Relaxed structures: In2Al2AsSb3

In In2Al2AsSb3, one In atom in 8 (next to 4 Sb) was replaced by Ga, Cd or Sn. All runs used one cell of 32 atoms, in which the atoms and the lattice relaxed.

In2Al2AsSb3 (Pm), relaxed in r2SCAN (our DFT code):
{"group": "Pm", "cell": {"a": 7.209, "b": 4.389, "c": 7.655, "beta": 90.15}, "sites": [["Al", "1a", 0.9792, 0, 0.3161], ["Al", "1b", 0.5098, 0.5, 0.1726], ["As", "1b", 0.857, 0.5, 0.1838], ["In", "1a", 0.4804, 0, 0.659], ["In", "1b", 0.9801, 0.5, 0.8526], ["Sb", "1a", 0.3551, 0, 0.3121], ["Sb", "1a", 0.869, 0, 0.6503], ["Sb", "1b", 0.3695, 0.5, 0.8536]]}

In2Al2AsSb3 (Pm), relaxed in PBEsol (our DFT code):
{"group": "Pm", "cell": {"a": 7.175, "b": 4.369, "c": 7.638, "beta": 90.19}, "sites": [["Al", "1a", 0.9785, 0, 0.3169], ["Al", "1b", 0.5112, 0.5, 0.1717], ["As", "1b", 0.8583, 0.5, 0.1858], ["In", "1a", 0.48, 0, 0.656], ["In", "1b", 0.979, 0.5, 0.8556], ["Sb", "1a", 0.3548, 0, 0.3097], ["Sb", "1a", 0.8691, 0, 0.6517], ["Sb", "1b", 0.3692, 0.5, 0.8527]]}

In2Al2AsSb3 (Pm), relaxed in BEEF-vdW (VASP):
{"group": "Pm", "cell": {"a": 7.331, "b": 4.445, "c": 7.808, "beta": 90.17}, "sites": [["Al", "1a", 0.9785, 0, 0.3162], ["Al", "1b", 0.5102, 0.5, 0.1725], ["As", "1b", 0.856, 0.5, 0.1853], ["In", "1a", 0.481, 0, 0.6568], ["In", "1b", 0.9801, 0.5, 0.8546], ["Sb", "1a", 0.3541, 0, 0.3106], ["Sb", "1a", 0.8698, 0, 0.6491], ["Sb", "1b", 0.3703, 0.5, 0.8551]]}

In2Al2AsSb3 (Pm), relaxed in r2SCAN+D3(BJ)-ATM (our DFT code):
{"group": "Pm", "cell": {"a": 7.181, "b": 4.371, "c": 7.624, "beta": 90.16}, "sites": [["Al", "1a", 0.9792, 0, 0.316], ["Al", "1b", 0.5101, 0.5, 0.1727], ["As", "1b", 0.8572, 0.5, 0.1842], ["In", "1a", 0.4802, 0, 0.6586], ["In", "1b", 0.9799, 0.5, 0.853], ["Sb", "1a", 0.3548, 0, 0.3116], ["Sb", "1a", 0.8691, 0, 0.6502], ["Sb", "1b", 0.3695, 0.5, 0.8537]]}

In2Al2AsSb3 (Pm), relaxed in HSE06 (our DFT code):
{"group": "Pm", "cell": {"a": 7.203, "b": 4.385, "c": 7.654, "beta": 90.17}, "sites": [["Al", "1a", 0.979, 0, 0.317], ["Al", "1b", 0.509, 0.5, 0.1719], ["As", "1b", 0.8571, 0.5, 0.1835], ["In", "1a", 0.4806, 0, 0.6586], ["In", "1b", 0.9803, 0.5, 0.8529], ["Sb", "1a", 0.3552, 0, 0.3122], ["Sb", "1a", 0.8692, 0, 0.6512], ["Sb", "1b", 0.3697, 0.5, 0.8527]]}

In2Al2AsSb3 (Pm), relaxed in r2SCAN0 (our DFT code):
{"group": "Pm", "cell": {"a": 7.171, "b": 4.361, "c": 7.611, "beta": 90.16}, "sites": [["Al", "1a", 0.979, 0, 0.317], ["Al", "1b", 0.5092, 0.5, 0.1718], ["As", "1b", 0.8572, 0.5, 0.1831], ["In", "1a", 0.4808, 0, 0.6587], ["In", "1b", 0.9805, 0.5, 0.8527], ["Sb", "1a", 0.3552, 0, 0.3127], ["Sb", "1a", 0.8688, 0, 0.6516], ["Sb", "1b", 0.3693, 0.5, 0.8523]]}

In2Al2AsSb3 (Pm), relaxed in LDA (CP2K):
{"group": "Pm", "cell": {"a": 7.119, "b": 4.334, "c": 7.573, "beta": 90.17}, "sites": [["Al", "1a", 0.9791, 0, 0.317], ["Al", "1b", 0.5101, 0.5, 0.1716], ["As", "1b", 0.8576, 0.5, 0.1857], ["In", "1a", 0.4805, 0, 0.6565], ["In", "1b", 0.9792, 0.5, 0.855], ["Sb", "1a", 0.355, 0, 0.3101], ["Sb", "1a", 0.8693, 0, 0.6514], ["Sb", "1b", 0.3692, 0.5, 0.8528]]}

Ga substituting for In (next to 4 Sb) in In2Al2AsSb3 (Pm), 1 in 8, relaxed in r2SCAN (our DFT code):
32
Lattice="-7.1757 0 -7.6045 7.1965 0 -7.6243 -7.1861 -8.7425 0.0099" pbc="T T T"
As -1.004 -2.175 -13.819
Sb -4.612 -4.351 -12.868
Al -0.106 0 -12.802
Sb -8.102 -4.384 -10.262
Sb -0.916 -4.358 -10.272
Sb -0.943 0 -10.272
In -3.718 -4.368 -10.206
In -3.732 0 -10.202
Ga 3.473 0 -10.203
Sb -4.464 -6.651 -8.803
Sb 2.722 -2.091 -8.813
In -7.275 -6.573 -8.731
In -0.164 -6.573 -8.744
In -7.35 -2.169 -8.734
Sb -4.544 -2.182 -8.703
In -0.089 -2.17 -8.741
Al -10.7 -6.569 -6.258
Al -3.513 -6.584 -6.328
Al -3.514 -2.174 -6.268
Al 3.673 -2.159 -6.338
As -8.2 -6.554 -6.212
As -1.014 -6.567 -6.205
As -1.014 -2.188 -6.222
Sb -4.622 -4.392 -5.253
Al -7.325 -4.371 -5.201
Al -0.139 -4.372 -5.211
Al -0.175 0 -5.196
Sb 2.531 0 -5.237
Sb -4.583 0 -5.094
Sb -1.072 0 -2.662
In -3.728 -4.374 -2.592
Sb -4.554 -6.561 -1.088

Ga substituting for In (next to 4 Sb) in In2Al2AsSb3 (Pm), 1 in 8, relaxed in PBEsol (our DFT code):
32
Lattice="-7.1399 0 -7.5873 7.1661 0 -7.6122 -7.153 -8.7041 0.0125" pbc="T T T"
As -0.986 -2.166 -13.778
Sb -4.587 -4.332 -12.857
Al -0.102 0 -12.774
Sb -8.062 -4.367 -10.229
In -3.702 -4.345 -10.206
Sb -0.909 -4.337 -10.242
In -3.712 0 -10.203
Sb -0.931 0 -10.244
Ga 3.459 0 -10.205
Sb -4.442 -6.621 -8.789
Sb 2.711 -2.083 -8.802
In -7.242 -6.544 -8.689
In -0.169 -6.544 -8.705
In -7.322 -2.16 -8.692
Sb -4.524 -2.169 -8.691
In -0.089 -2.16 -8.701
Al -3.486 -6.555 -6.32
Al -10.64 -6.541 -6.251
Al -3.487 -2.163 -6.263
Al 3.667 -2.149 -6.332
As -8.151 -6.525 -6.185
As -0.999 -6.538 -6.178
As -0.998 -2.179 -6.198
Sb -4.6 -4.372 -5.257
Al -7.294 -4.352 -5.183
Al -0.141 -4.352 -5.195
Al -0.178 0 -5.18
Sb 2.518 0 -5.244
Sb -4.56 0 -5.098
In -3.715 -4.359 -2.606
Sb -1.065 0 -2.648
Sb -4.538 -6.535 -1.091

Ga substituting for In (next to 4 Sb) in In2Al2AsSb3 (Pm), 1 in 8, relaxed in BEEF-vdW (VASP):
32
Lattice="-7.2977 0 -7.7535 7.3207 0 -7.7753 -7.3092 -8.8556 0.0109" pbc="T T T"
As -1.027 -2.204 -14.08
Sb -4.697 -4.408 -13.132
Al -0.111 0 -13.053
Sb -8.235 -4.441 -10.472
Sb -0.926 -4.414 -10.483
Sb -0.954 0 -10.484
In -3.776 -4.422 -10.423
In -3.791 0 -10.42
Ga 3.541 0 -10.422
Sb -4.535 -6.736 -8.963
Sb 2.774 -2.119 -8.974
In -7.398 -6.659 -8.887
In -0.164 -6.658 -8.899
In -7.473 -2.198 -8.889
Sb -4.615 -2.207 -8.863
In -0.089 -2.197 -8.898
Al -3.57 -6.668 -6.452
Al 3.739 -2.187 -6.463
Al -10.88 -6.654 -6.382
Al -3.571 -2.202 -6.393
As -1.038 -6.652 -6.316
As -8.347 -6.639 -6.322
As -1.038 -2.216 -6.333
Sb -4.708 -4.447 -5.367
Sb 2.569 0 -5.352
Al -7.455 -4.428 -5.302
Al -0.146 -4.428 -5.313
Al -0.18 0 -5.298
Sb -4.669 0 -5.208
In -3.788 -4.434 -2.659
Sb -1.081 0 -2.724
Sb -4.627 -6.648 -1.099

Ga substituting for In (next to 4 Sb) in In2Al2AsSb3 (Pm), 1 in 8, relaxed in r2SCAN+D3(BJ)-ATM (our DFT code):
32
Lattice="-7.1473 0 -7.573 7.169 0 -7.5935 -7.1582 -8.7067 0.0103" pbc="T T T"
As -0.998 -2.166 -13.759
Sb -4.595 -4.333 -12.818
Al -0.103 0 -12.751
Sb -8.069 -4.367 -10.219
In -3.704 -4.349 -10.167
Sb -0.911 -4.34 -10.23
In -3.718 0 -10.163
Sb -0.938 0 -10.23
Ga 3.459 0 -10.163
Sb -4.446 -6.624 -8.767
Sb 2.712 -2.083 -8.777
In -7.246 -6.546 -8.691
In -0.164 -6.547 -8.705
In -7.322 -2.16 -8.695
Sb -4.527 -2.172 -8.666
In -0.088 -2.161 -8.702
Al -3.497 -6.557 -6.301
Al 3.661 -2.15 -6.312
Al -10.656 -6.542 -6.231
As -8.167 -6.527 -6.183
As -1.009 -6.541 -6.176
Al -3.498 -2.164 -6.241
As -1.009 -2.179 -6.193
Al -7.297 -4.353 -5.181
Sb -4.606 -4.374 -5.235
Al -0.138 -4.354 -5.191
Al -0.174 0 -5.175
Sb 2.519 0 -5.219
Sb -4.566 0 -5.074
Sb -1.068 0 -2.652
In -3.715 -4.358 -2.584
Sb -4.537 -6.535 -1.082

Ga substituting for In (next to 4 Sb) in In2Al2AsSb3 (Pm), 1 in 8, relaxed in HSE06 (our DFT code):
32
Lattice="-7.1686 0 -7.6032 7.1919 0 -7.6253 -7.1803 -8.7375 0.011" pbc="T T T"
As -1 -2.174 -13.822
Sb -4.605 -4.35 -12.864
Al -0.105 0 -12.797
Sb -8.094 -4.382 -10.254
Sb -0.913 -4.356 -10.265
Sb -0.937 0 -10.266
In -3.712 -4.366 -10.208
In -3.724 0 -10.204
Ga 3.473 0 -10.207
Sb -4.461 -6.644 -8.806
Sb 2.719 -2.094 -8.817
In -7.268 -6.568 -8.728
In -0.16 -6.569 -8.742
In -7.34 -2.169 -8.731
Sb -4.537 -2.18 -8.709
In -0.088 -2.169 -8.739
Al -10.696 -6.564 -6.262
Al -3.515 -6.579 -6.33
Al -3.516 -2.173 -6.273
Al 3.665 -2.159 -6.341
As -8.191 -6.55 -6.213
As -1.012 -6.563 -6.207
As -1.011 -2.187 -6.224
Al -7.32 -4.368 -5.193
Sb -4.617 -4.388 -5.249
Al -0.14 -4.37 -5.204
Al -0.174 0 -5.189
Sb 2.532 0 -5.237
Sb -4.578 0 -5.097
Sb -1.064 0 -2.655
In -3.724 -4.372 -2.594
Sb -4.549 -6.557 -1.095

Ga substituting for In (next to 4 Sb) in In2Al2AsSb3 (Pm), 1 in 8, relaxed in r2SCAN0 (our DFT code):
32
Lattice="-7.136 0 -7.5618 7.1585 0 -7.5832 -7.1473 -8.6872 0.0107" pbc="T T T"
As -0.995 -2.162 -13.749
Sb -4.584 -4.324 -12.79
Al -0.106 0 -12.725
Sb -8.059 -4.356 -10.195
In -3.693 -4.342 -10.151
Sb -0.912 -4.331 -10.206
Sb -0.937 0 -10.207
In -3.707 0 -10.147
Ga 3.459 0 -10.149
Sb -4.443 -6.607 -8.761
Sb 2.704 -2.08 -8.771
In -7.234 -6.531 -8.681
In -0.158 -6.531 -8.694
In -7.305 -2.156 -8.684
Sb -4.519 -2.169 -8.664
In -0.086 -2.156 -8.692
Al -3.497 -6.541 -6.297
Al 3.65 -2.146 -6.308
Al -10.646 -6.527 -6.229
As -8.154 -6.513 -6.183
As -1.007 -6.525 -6.177
Al -3.499 -2.161 -6.24
As -1.007 -2.174 -6.193
Sb -4.596 -4.364 -5.217
Al -7.287 -4.343 -5.165
Al -0.14 -4.344 -5.176
Al -0.173 0 -5.161
Sb 2.52 0 -5.205
Sb -4.557 0 -5.064
In -3.704 -4.345 -2.578
Sb -1.062 0 -2.638
Sb -4.53 -6.518 -1.091

Ga substituting for In (next to 4 Sb) in In2Al2AsSb3 (Pm), 1 in 8, relaxed in LDA (CP2K):
32
Lattice="-7.0856 0 -7.5193 7.1065 0 -7.5392 -7.0961 -8.6381 0.01" pbc="T T T"
As -0.988 -2.15 -13.651
Sb -4.554 -4.299 -12.736
Al -0.101 0 -12.655
Sb -0.928 0 -10.152
Sb -8 -4.333 -10.139
In -3.672 -4.313 -10.106
Sb -0.904 -4.305 -10.149
In -3.684 0 -10.104
Ga 3.432 0 -10.103
Sb -4.41 -6.57 -8.709
Sb 2.686 -2.068 -8.719
In -7.187 -6.494 -8.619
In -0.168 -6.494 -8.631
Sb -4.49 -2.153 -8.612
In -7.264 -2.144 -8.621
In -0.091 -2.144 -8.628
Al -3.468 -6.505 -6.263
Al 3.628 -2.134 -6.273
Al -10.566 -6.491 -6.195
Al -3.47 -2.147 -6.205
As -8.094 -6.476 -6.13
As -0.998 -6.489 -6.121
As -0.997 -2.162 -6.14
Sb -4.564 -4.339 -5.207
Sb 2.499 0 -5.193
Al -7.233 -4.319 -5.138
Al -0.137 -4.319 -5.148
Al -0.172 0 -5.132
Sb -4.524 0 -5.048
In -3.682 -4.325 -2.577
Sb -1.054 0 -2.625
Sb -4.501 -6.485 -1.082

Cd substituting for In (next to 4 Sb) in In2Al2AsSb3 (Pm), 1 in 8, relaxed in r2SCAN (our DFT code):
32
Lattice="-7.2266 0 -7.6801 7.2431 0 -7.6959 -7.2348 -8.6718 0.0079" pbc="T T T"
As -1.03 -2.174 -13.982
Sb -4.669 -4.349 -12.953
Al -0.137 0 -12.966
Sb -8.178 -4.333 -10.372
Sb -0.943 -4.339 -10.38
Sb -0.927 0 -10.386
Cd 3.504 0 -10.399
In -3.74 -4.389 -10.309
In -3.72 0 -10.315
Sb -4.558 -6.566 -8.785
In -7.348 -6.498 -8.788
In -0.114 -6.526 -8.823
Sb -4.544 -2.19 -8.801
In -0.113 -2.174 -8.796
In -7.349 -2.146 -8.816
Sb 2.677 -2.106 -8.793
Al -3.539 -6.491 -6.358
Al -3.541 -2.15 -6.354
Al 3.696 -2.181 -6.366
Al -10.776 -6.522 -6.346
As -8.273 -6.511 -6.264
As -1.038 -6.498 -6.294
As -1.038 -2.161 -6.272
Al -7.391 -4.336 -5.252
Sb -4.677 -4.323 -5.265
Al -0.156 -4.336 -5.26
Sb -4.693 0 -5.29
Sb 2.576 0 -5.277
Al -0.133 0 -5.227
Sb -0.975 0 -2.698
In -3.748 -4.282 -2.621
Sb -4.552 -6.482 -1.113

Cd substituting for In (next to 4 Sb) in In2Al2AsSb3 (Pm), 1 in 8, relaxed in PBEsol (our DFT code):
32
Lattice="-7.1944 0 -7.6383 7.2102 0 -7.6533 -7.2023 -8.6356 0.0075" pbc="T T T"
As -1.02 -2.165 -13.902
Sb -4.651 -4.332 -12.888
Al -0.139 0 -12.893
Cd 3.477 0 -10.356
In -3.73 -4.377 -10.256
Sb -8.145 -4.314 -10.31
Sb -0.942 -4.322 -10.317
In -3.707 0 -10.263
Sb -0.923 0 -10.324
In -0.114 -6.501 -8.772
Sb -4.524 -2.183 -8.756
In -7.316 -2.135 -8.764
Sb 2.666 -2.084 -8.75
Sb -4.536 -6.552 -8.743
In -7.315 -6.469 -8.735
In -0.113 -2.166 -8.743
Al -10.721 -6.494 -6.311
Al -3.519 -6.462 -6.322
As -1.028 -6.471 -6.256
Al 3.683 -2.174 -6.33
Al -3.519 -2.141 -6.319
As -8.228 -6.486 -6.225
As -1.026 -2.15 -6.233
Sb -4.675 0 -5.269
Sb 2.565 0 -5.255
Al -7.357 -4.318 -5.221
Sb -4.658 -4.304 -5.242
Al -0.155 -4.318 -5.228
Al -0.129 0 -5.193
Sb -0.988 0 -2.678
In -3.738 -4.259 -2.61
Sb -4.532 -6.453 -1.11

Cd substituting for In (next to 4 Sb) in In2Al2AsSb3 (Pm), 1 in 8, relaxed in BEEF-vdW (VASP):
32
Lattice="-7.3381 0 -7.8076 7.3535 0 -7.8224 -7.3458 -8.797 0.0074" pbc="T T T"
As -1.055 -2.206 -14.207
Sb -4.747 -4.413 -13.173
Al -0.145 0 -13.184
Sb -8.302 -4.394 -10.556
Sb -0.956 -4.403 -10.563
Sb -0.934 0 -10.569
Cd 3.551 0 -10.585
In -3.801 -4.458 -10.48
In -3.774 0 -10.487
In -0.112 -6.622 -8.972
In -7.457 -2.175 -8.964
Sb -4.62 -6.667 -8.915
In -7.458 -6.589 -8.933
Sb -4.605 -2.223 -8.936
In -0.112 -2.208 -8.94
Sb 2.725 -2.13 -8.923
Al -3.596 -6.582 -6.454
Al -3.598 -2.182 -6.456
Al 3.75 -2.215 -6.462
Al -10.944 -6.615 -6.448
As -8.407 -6.606 -6.361
As -1.062 -6.591 -6.392
As -1.061 -2.191 -6.368
Sb -4.754 -4.384 -5.358
Sb -4.774 0 -5.391
Sb 2.615 0 -5.369
Al -7.506 -4.398 -5.341
Al -0.16 -4.399 -5.348
Al -0.13 0 -5.314
Sb -0.991 0 -2.754
In -3.809 -4.339 -2.665
Sb -4.613 -6.574 -1.121

Cd substituting for In (next to 4 Sb) in In2Al2AsSb3 (Pm), 1 in 8, relaxed in r2SCAN+D3(BJ)-ATM (our DFT code):
32
Lattice="-7.1991 0 -7.6504 7.2151 0 -7.6657 -7.2071 -8.6326 0.0076" pbc="T T T"
As -1.026 -2.164 -13.925
Sb -4.654 -4.329 -12.905
Al -0.138 0 -12.916
Cd 3.488 0 -10.365
In -3.726 -4.373 -10.272
Sb -8.146 -4.313 -10.333
Sb -0.939 -4.32 -10.34
In -3.707 0 -10.277
Sb -0.923 0 -10.347
In -7.321 -6.469 -8.751
In -0.114 -6.497 -8.786
Sb -4.526 -2.182 -8.766
In -0.114 -2.164 -8.758
In -7.321 -2.136 -8.778
Sb 2.667 -2.093 -8.757
Sb -4.54 -6.539 -8.75
Al -10.732 -6.491 -6.321
Al -3.524 -6.461 -6.331
As -1.034 -6.468 -6.267
Al 3.683 -2.171 -6.339
Al -3.525 -2.141 -6.329
As -8.24 -6.482 -6.237
As -1.033 -2.15 -6.245
Sb -4.679 0 -5.275
Sb 2.564 0 -5.258
Al -7.363 -4.316 -5.232
Sb -4.662 -4.304 -5.247
Al -0.156 -4.316 -5.24
Al -0.132 0 -5.207
Sb -0.973 0 -2.688
In -3.734 -4.26 -2.614
Sb -4.534 -6.45 -1.108

Cd substituting for In (next to 4 Sb) in In2Al2AsSb3 (Pm), 1 in 8, relaxed in HSE06 (our DFT code):
32
Lattice="-7.2095 0 -7.7048 7.2356 0 -7.7297 -7.2226 -8.6381 0.0125" pbc="T T T"
As -1.018 -2.165 -14.032
Sb -4.648 -4.333 -13.002
Al -0.125 0 -13.005
Cd 3.502 0 -10.458
In -3.728 -4.381 -10.362
Sb -8.156 -4.312 -10.404
Sb -0.933 -4.326 -10.417
In -3.714 0 -10.363
Sb -0.922 0 -10.423
In -7.332 -6.473 -8.8
Sb -4.547 -6.542 -8.812
In -0.104 -6.501 -8.838
Sb -4.528 -2.189 -8.84
In -0.11 -2.165 -8.813
In -7.326 -2.137 -8.826
Sb 2.675 -2.096 -8.824
Al -10.763 -6.496 -6.379
Al -3.536 -6.466 -6.385
Al 3.687 -2.172 -6.398
Al -3.54 -2.142 -6.391
As -8.256 -6.486 -6.281
As -1.032 -6.473 -6.315
As -1.033 -2.152 -6.294
Al -7.371 -4.32 -5.257
Sb -4.661 -4.305 -5.284
Al -0.149 -4.318 -5.27
Sb -4.679 0 -5.317
Sb 2.58 0 -5.297
Al -0.125 0 -5.237
Sb -0.968 0 -2.705
In -3.741 -4.257 -2.645
Sb -4.541 -6.449 -1.123

Cd substituting for In (next to 4 Sb) in In2Al2AsSb3 (Pm), 1 in 8, relaxed in LDA (CP2K):
32
Lattice="-7.1395 0 -7.5721 7.1532 0 -7.5852 -7.1464 -8.572 0.0065" pbc="T T T"
As -1.018 -2.149 -13.777
Sb -4.614 -4.299 -12.776
Al -0.134 0 -12.778
Cd 3.456 0 -10.254
Sb -8.081 -4.282 -10.221
In -3.698 -4.34 -10.166
Sb -0.935 -4.29 -10.227
In -3.675 0 -10.172
Sb -0.915 0 -10.233
Sb -4.504 -6.495 -8.669
In -0.114 -6.452 -8.697
In -7.26 -6.422 -8.663
Sb -4.49 -2.165 -8.681
In -0.114 -2.15 -8.669
In -7.26 -2.12 -8.69
Sb 2.643 -2.077 -8.675
Al -10.648 -6.447 -6.258
Al -3.5 -6.415 -6.27
Al 3.646 -2.157 -6.276
Al -3.501 -2.125 -6.264
As -8.17 -6.438 -6.17
As -1.025 -6.423 -6.199
As -1.024 -2.134 -6.176
Al -7.296 -4.286 -5.175
Sb -4.621 -4.273 -5.197
Al -0.15 -4.286 -5.181
Sb -4.637 0 -5.219
Sb 2.545 0 -5.208
Al -0.126 0 -5.147
Sb -0.974 0 -2.654
In -3.705 -4.232 -2.588
Sb -4.497 -6.407 -1.103

Sn substituting for In (next to 4 Sb) in In2Al2AsSb3 (Pm), 1 in 8, relaxed in r2SCAN (our DFT code):
32
Lattice="-7.1715 0 -7.7097 7.1798 0 -7.7182 -7.1757 -8.8196 0.0042" pbc="T T T"
As -1.01 -2.204 -13.994
Sb -4.619 -4.4 -13.032
Al -0.159 0 -12.995
Sb -8.082 -4.412 -10.414
In -3.716 -4.381 -10.364
Sb -0.907 -4.407 -10.418
Sb -0.916 0 -10.419
In -3.734 0 -10.334
Sn 3.446 0 -10.329
In -7.332 -6.621 -8.854
In -0.157 -2.199 -8.858
Sb -4.503 -6.578 -8.818
In -0.17 -6.595 -8.827
In -7.346 -2.225 -8.823
Sb -4.529 -2.201 -8.829
Sb 2.673 -2.242 -8.822
Al -10.68 -6.591 -6.39
Al -3.507 -6.635 -6.356
Al -3.504 -2.228 -6.394
Al 3.669 -2.185 -6.36
As -8.189 -6.611 -6.304
As -1.014 -6.616 -6.28
As -1.013 -2.209 -6.308
Al -7.338 -4.415 -5.279
Sb -4.623 -4.42 -5.318
Al -0.162 -4.405 -5.284
Sb -4.611 0 -5.341
Al -0.19 0 -5.305
Sb 2.531 0 -5.289
Sb -0.896 0 -2.693
In -3.72 -4.438 -2.65
Sb -4.534 -6.618 -1.115

Sn substituting for In (next to 4 Sb) in In2Al2AsSb3 (Pm), 1 in 8, relaxed in PBEsol (our DFT code):
32
Lattice="-7.1288 0 -7.6659 7.1404 0 -7.6774 -7.1346 -8.7984 0.0057" pbc="T T T"
As -0.989 -2.197 -13.909
Sb -4.589 -4.387 -12.971
Al -0.153 0 -12.92
Sb -8.033 -4.404 -10.35
Sb -0.898 -4.395 -10.356
Sb -0.916 0 -10.357
In -3.699 -4.366 -10.313
In -3.726 0 -10.282
Sn 3.422 0 -10.273
In -7.293 -6.607 -8.801
Sb -4.476 -6.556 -8.773
In -0.176 -6.578 -8.775
In -7.311 -2.22 -8.77
Sb -4.506 -2.196 -8.78
In -0.159 -2.191 -8.806
Sb 2.659 -2.243 -8.779
Al -3.476 -2.224 -6.354
Al -10.611 -6.574 -6.348
As -8.13 -6.593 -6.262
Al -3.479 -6.622 -6.319
As -0.995 -2.205 -6.268
Al 3.656 -2.177 -6.325
As -0.995 -6.601 -6.238
Sb -4.595 -4.412 -5.299
Al -0.161 -4.395 -5.255
Sb -4.578 0 -5.315
Al -0.192 0 -5.278
Sb 2.515 0 -5.273
Al -7.295 -4.404 -5.249
Sb -0.886 0 -2.674
In -3.705 -4.432 -2.642
Sb -4.512 -6.602 -1.108

Sn substituting for In (next to 4 Sb) in In2Al2AsSb3 (Pm), 1 in 8, relaxed in BEEF-vdW (VASP):
32
Lattice="-7.2954 0 -7.8323 7.307 0 -7.8438 -7.3012 -8.9465 0.0057" pbc="T T T"
As -1.032 -2.233 -14.211
Sb -4.704 -4.461 -13.253
Al -0.158 0 -13.202
Sb -8.217 -4.476 -10.59
Sb -0.915 -4.47 -10.596
Sb -0.933 0 -10.598
In -3.775 -4.444 -10.537
In -3.8 0 -10.502
Sn 3.514 0 -10.496
In -7.459 -6.719 -8.994
Sb -4.579 -6.671 -8.951
In -0.164 -6.688 -8.969
In -7.465 -2.258 -8.963
Sb 2.722 -2.276 -8.957
Sb -4.6 -2.236 -8.958
In -0.157 -2.227 -9
Al -10.867 -6.686 -6.482
Al -3.569 -6.732 -6.456
Al -3.566 -2.26 -6.487
Al 3.732 -2.215 -6.462
As -8.339 -6.705 -6.393
As -1.038 -6.713 -6.373
As -1.038 -2.242 -6.398
Al -7.463 -4.477 -5.363
Sb -4.71 -4.485 -5.415
Al -0.162 -4.47 -5.369
Sb -4.698 0 -5.43
Al -0.189 0 -5.39
Sb 2.571 0 -5.387
In -3.781 -4.503 -2.699
Sb -0.905 0 -2.745
Sb -4.606 -6.711 -1.12

Sn substituting for In (next to 4 Sb) in In2Al2AsSb3 (Pm), 1 in 8, relaxed in r2SCAN+D3(BJ)-ATM (our DFT code):
32
Lattice="-7.1432 0 -7.6754 7.1522 0 -7.6845 -7.1477 -8.7786 0.0046" pbc="T T T"
As -1.004 -2.194 -13.928
Sb -4.603 -4.378 -12.979
Al -0.157 0 -12.94
Sb -8.049 -4.392 -10.367
Sb -0.902 -4.387 -10.372
Sb -0.911 0 -10.374
In -3.701 -4.362 -10.322
In -3.719 0 -10.293
Sn 3.431 0 -10.287
In -7.305 -6.59 -8.809
In -0.168 -6.564 -8.784
Sb -4.488 -6.546 -8.777
In -7.316 -2.214 -8.779
Sb -4.511 -2.192 -8.79
In -0.158 -2.188 -8.814
Sb 2.66 -2.232 -8.782
Al -10.636 -6.56 -6.36
Al -3.488 -2.218 -6.365
As -8.156 -6.58 -6.271
Al -3.49 -6.604 -6.328
As -1.008 -2.198 -6.275
Al 3.658 -2.175 -6.332
As -1.008 -6.585 -6.248
Al -7.309 -4.395 -5.256
Sb -4.607 -4.4 -5.299
Al -0.161 -4.384 -5.261
Sb -4.596 0 -5.323
Al -0.188 0 -5.281
Sb 2.52 0 -5.272
Sb -0.892 0 -2.68
In -3.706 -4.417 -2.642
Sb -4.516 -6.586 -1.11

Sn substituting for In (next to 4 Sb) in In2Al2AsSb3 (Pm), 1 in 8, relaxed in HSE06 (our DFT code):
32
Lattice="-7.1725 0 -7.6856 7.1814 0 -7.6945 -7.1769 -8.8027 0.0045" pbc="T T T"
As -1.011 -2.196 -13.944
Sb -4.623 -4.392 -12.994
Al -0.163 0 -12.943
Sb -8.084 -4.403 -10.371
Sb -0.907 -4.399 -10.376
Sb -0.924 0 -10.377
In -3.705 -4.379 -10.341
In -3.73 0 -10.315
Sn 3.465 0 -10.31
In -7.338 -6.61 -8.817
Sb -4.51 -6.575 -8.809
In -0.161 -6.581 -8.792
In -7.338 -2.222 -8.788
Sb -4.527 -2.201 -8.815
In -0.161 -2.193 -8.821
Sb 2.667 -2.228 -8.813
Al -10.685 -6.578 -6.371
Al -3.508 -2.225 -6.375
As -8.191 -6.595 -6.273
Al -3.511 -6.621 -6.345
As -1.015 -6.607 -6.254
As -1.014 -2.208 -6.277
Al 3.666 -2.181 -6.35
Al -7.34 -4.402 -5.254
Sb -4.627 -4.411 -5.304
Al -0.163 -4.401 -5.259
Sb -4.617 0 -5.321
Al -0.19 0 -5.281
Sb 2.528 0 -5.285
In -3.709 -4.424 -2.651
Sb -0.894 0 -2.674
Sb -4.531 -6.602 -1.125

Sn substituting for In (next to 4 Sb) in In2Al2AsSb3 (Pm), 1 in 8, relaxed in LDA (CP2K):
32
Lattice="-7.0738 0 -7.6006 7.0821 0 -7.609 -7.0779 -8.7248 0.0042" pbc="T T T"
As -0.989 -2.178 -13.788
Sb -4.554 -4.348 -12.858
Al -0.15 0 -12.804
Sb -7.969 -4.367 -10.263
Sb -0.891 -4.357 -10.268
Sb -0.914 0 -10.268
In -3.668 -4.329 -10.221
In -3.698 0 -10.192
Sn 3.401 0 -10.175
In -7.234 -6.553 -8.73
Sb -4.44 -6.509 -8.704
In -0.176 -6.523 -8.703
In -7.254 -2.201 -8.699
Sb -4.473 -2.177 -8.702
In -0.157 -2.171 -8.735
Sb 2.638 -2.216 -8.708
Al -3.459 -6.567 -6.269
Al -10.536 -6.521 -6.294
Al -3.458 -2.204 -6.298
Al 3.619 -2.158 -6.274
As -8.071 -6.538 -6.21
As -0.993 -6.546 -6.183
As -0.993 -2.187 -6.214
Sb -4.558 -4.377 -5.253
Sb -4.54 0 -5.251
Al -7.233 -4.367 -5.204
Al -0.155 -4.358 -5.208
Al -0.188 0 -5.232
Sb 2.494 0 -5.227
Sb -0.886 0 -2.652
In -3.672 -4.396 -2.616
Sb -4.477 -6.548 -1.097
